Computed properties of WPt6Ti5 (Cmmm)

This crystal was built from WRu6Al5 (Cmmm) by replacing Al by Ti, then replacing Ru by Pt.

How was it computed?
Structure relaxed by r2SCAN in our DFT code. Relaxed separately: the hybrid HSE06 (our DFT code) and PBEsol (our DFT code).

Computing times, on virtual CPUs of a shared AMD EPYC server
Method | k-points | One run
r2SCAN (our DFT code) | 8×8×5 | 97 s on 1 CPU
r2SCAN (VASP) | 8×8×5 | not given
PBEsol (our DFT code) | 8×8×5 | 59 s on 1 CPU
r2SCAN-L (VASP) | 8×8×5 | not given
r2SCAN+D3(BJ) (our DFT code) | 8×8×5 | 86 s on 2 CPUs
HSE06 (our DFT code) | 8×8×5 | 80 s on 12 CPUs
One run is the wall time to compute the 12-atom cell from scratch, at fixed geometry with those k-points, plus any analysis of its bands, orbitals and charges, which differs between methods.

The cell's proportions changed by 42% as it relaxed. HSE06 tends to make a metal's bands too wide and its moments too large, so a GGA is often nearer to measurement. The density of states is a broadened average over interpolated bands, and can be 20% or more from the value at the Fermi level itself.

Where are the atoms?
The crystal is orthorhombic (Cmmm). Its primitive cell in JSON:
{"lattice_angstrom": [[1.9708, -5.8965, 0.0], [1.9708, 5.8965, 0.0], [0.0, 0.0, 7.8664]], "species": ["Ti", "Ti", "Ti", "Ti", "Ti", "Pt", "Pt", "Pt", "Pt", "Pt", "Pt", "W"], "fractional": [[0.0, 0.0, 0.5], [0.6575, 0.3425, 0.0], [0.3425, 0.6575, 0.0], [0.6667, 0.3333, 0.5], [0.3333, 0.6667, 0.5], [0.5, 0.5, 0.2541], [0.5, 0.5, 0.7459], [0.833, 0.167, 0.2492], [0.167, 0.833, 0.7508], [0.167, 0.833, 0.2492], [0.833, 0.167, 0.7508], [0.0, 0.0, 0.0]]}

What does the calculation predict?
Method | Formation energy (eV/atom) | Volume per atom (Å³) | Bulk modulus (GPa) | Density of states within 0.4 eV of E_F (states/eV per atom)
r2SCAN | −0.857 | 15.24 | n/a | 0.77
HSE06 | −0.885 | 15.10 | n/a | 0.61
PBEsol | −0.831 | 14.95 | 233 | 0.80

It has no band gap in r2SCAN, and the states at the Fermi level are mainly Ti d. It has none in HSE06 either.

What is known of its stability?
At 0 K, PBEsol finds no imaginary vibration at the zone centre.